Computed properties of Ir2PtAl2Co (I4/mmm)

Ir2PtAl2Co was derived from Ir2CuAl3 (P4/mmm) by replacing Cu by Pt, then replacing 33.3% of the Al by Co in an ordered pattern.

Method
The geometry is from PBEsol (420 eV cutoff) under symmetry constraints. Values from the machine-learned potential PET-OMat-S follow a separate relaxation.

Computing times, on virtual CPUs of a shared AMD EPYC server
Method | k-points | One run
PBEsol | 8×8×8 | 1.8 min on 1 CPU
PET-OMat-S | n/a | under 1 s on 1 CPU
PBEsol+DMFT (w2dynamics) | 10×10×10 | not given
One run is the wall time to compute the 12-atom cell from scratch, at fixed geometry with those k-points, plus any analysis of its bands, orbitals and charges, which differs between methods. DMFT's k-points and times are for primitive cells, which can have fewer atoms, and one run covers its bands and all the iterations of its loop.

Bulk Ir2PtAl2Co was computed with parallel spins. At its relaxed geometry under PBEsol, the lower of two antiparallel starts ends about 20 meV per magnetic atom higher, and no other order was tried.

Properties
Formation energy (eV/atom): PBEsol gives −0.567, PET-OMat-S gives −0.591
Spin moment per atom (μB): PBEsol gives 0.40
Volume per atom (Å³): PBEsol gives 13.38, PET-OMat-S gives 13.78
Bulk modulus (GPa): PBEsol gives 238, PET-OMat-S gives 209

It has no band gap in PBEsol, and the states at the Fermi level are mainly Co d and Ir d. r2SCAN in a DFT program has no result, as it relaxes the crystal to another structure. The hybrid HSE06 in a DFT program has no result, as it relaxes the crystal to another structure. Dynamical mean-field theory (PBEsol+DMFT in w2dynamics; U = 7.3 eV and J = 0.88 eV on Co d) describes the paramagnet at 600 K. Such results depend on U and J. The paramagnet is a bad metal, in which d electrons of Co scatter too strongly to form quasiparticles, so it has no mass enhancement. It has unscreened d moments of up to 1.6 μB.

Stability
At 0 K, PBEsol finds no imaginary vibration at the zone centre, though PET-OMat-S finds it unstable, with imaginary vibration in a supercell of 48 atoms (down to 39i cm⁻¹). Its PBEsol energy of mixing from Ir2PtAl3 and Ir2PtCo3 in the P4/mmm structure is +51 meV/atom.

Structure
The crystal is tetragonal (I4/mmm). Its primitive cell in POSCAR format:
Ir2PtAl2Co
1.0
-2.8464 2.8464 0
-2.8464 -2.8464 0
2.8464 0 9.9053
Al Co Pt Ir
4 2 2 4
Direct
0.25 0.75 0.5
0.75 0.25 0.5
0.586 0.086 0.172
0.914 0.414 0.828
0.0874 0.5874 0.1748
0.4126 0.9126 0.8252
0 0 0
0.5 0.5 0
0.1689 0.1689 0.3378
0.6689 0.6689 0.3378
0.3311 0.3311 0.6622
0.8311 0.8311 0.6622